Relaxed structures: Tc

The crystal structure of Tc was changed from fcc to hcp or bcc. The composition was held, and the atoms and the lattice relaxed within each structure's symmetry.

Tc (Fm-3m), relaxed in PW91 (Quantum ESPRESSO):
{"group": "Fm-3m", "cell": {"a": 3.873}, "sites": [["Tc", "4a", 0, 0, 0]]}

Tc (Im-3m), unstable to distortion according to a learned potential, relaxed in PBE (VASP):
{"group": "Im-3m", "cell": {"a": 3.078}, "sites": [["Tc", "2a", 0, 0, 0]]}

Tc (Im-3m), unstable to distortion according to a learned potential, relaxed in PW91 (Quantum ESPRESSO):
{"group": "Im-3m", "cell": {"a": 3.083}, "sites": [["Tc", "2a", 0, 0, 0]]}

Tc (Im-3m), unstable to distortion according to a learned potential, relaxed in r2SCAN (VASP):
{"group": "Im-3m", "cell": {"a": 3.06}, "sites": [["Tc", "2a", 0, 0, 0]]}
